Relaxed structures: Ge3N4

One point defect at a time was put into Ge3N4: N vacancy; Ge interstitial; H interstitial. The perfect cell has 28 atoms. Its lattice was held, and the atoms relaxed.

Ge3N4 (I-43d), relaxed in PBEsol (VASP):
{"group": "I-43d", "cell": {"a": 6.866}, "sites": [["Ge", "12a", 0, 0.25, 0.375], ["N", "16c", 0.0241, 0.4759, 0.5241]]}

A neutral N vacancy in Ge3N4 (I-43d), 28-atom cell, spin-polarized, relaxed in PBEsol (VASP) (doubtful):
{"group": "R3", "cell": {"a": 9.709, "c": 11.891}, "sites": [["Ge", "9b", 0.0385, 0.196, 0.2099], ["Ge", "9b", 0.04, 0.8304, 0.4587], ["Ge", "9b", 0.0402, 0.2092, 0.7075], ["Ge", "9b", 0.0423, 0.8334, 0.9588], ["N", "3a", 0, 0, 0.4641], ["N", "3a", 0, 0, 0.7231], ["N", "3a", 0, 0, 0.9833], ["N", "9b", 0.0162, 0.5332, 0.2585], ["N", "9b", 0.018, 0.4812, 0.5088], ["N", "9b", 0.0181, 0.4865, 0.0075], ["N", "9b", 0.0186, 0.5313, 0.7591]]}

A neutral Ge interstitial in Ge3N4 (I-43d), 28-atom cell, relaxed in PBEsol (VASP):
29
Lattice="-6.8655 0 0 0 -6.8655 0 0 0 6.8655" pbc="T T T"
Ge -1.589 -5.917 0.028
N -6.762 -3.135 0
N -3.574 -3.22 0.177
Ge -5.25 -4.073 0.422
Ge -0.025 -1.593 1.055
Ge -2.449 -3.462 1.605
Ge -4.313 -6.802 1.733
N -1.473 -5.025 1.657
N -1.749 -1.786 1.664
N -5.19 -1.579 1.826
N -5.28 -5.227 1.861
Ge -6.762 -5.26 2.968
N -3.273 -6.732 3.235
N -3.415 -3.475 3.204
N -0.309 -0.244 3.296
Ge -5.071 -2.603 3.396
Ge -1.911 -1.081 3.355
N -6.795 -3.361 3.465
Ge -3.022 -5.068 4.07
N -5.93 -5.516 4.684
N -5.002 -1.648 4.986
Ge -6.407 -0.366 5.004
N -1.85 -1.857 5.056
Ge -0.678 -3.365 5.201
N -1.577 -4.97 5.261
Ge -4.462 -5.431 5.719
Ge -3.445 -1.702 6.026
N -0.106 -0.147 6.78
N -3.409 -6.806 6.852

A neutral H interstitial in Ge3N4 (I-43d), 28-atom cell, relaxed in PBEsol (VASP):
{"group": "R3", "cell": {"a": 9.709, "c": 11.891}, "sites": [["Ge", "9b", 0.1589, 0.4499, 0.9629], ["Ge", "9b", 0.1639, 0.7099, 0.7101], ["Ge", "9b", 0.1672, 0.7079, 0.2112], ["Ge", "9b", 0.1672, 0.4588, 0.4615], ["H", "3a", 0, 0, 0.1797], ["N", "3a", 0, 0, 0.0387], ["N", "3a", 0, 0, 0.2702], ["N", "3a", 0, 0, 0.5187], ["N", "3a", 0, 0, 0.7782], ["N", "9b", 0.1518, 0.8052, 0.0801], ["N", "9b", 0.1522, 0.3469, 0.8293], ["N", "9b", 0.1532, 0.8068, 0.5789], ["N", "9b", 0.1544, 0.3486, 0.3299]]}
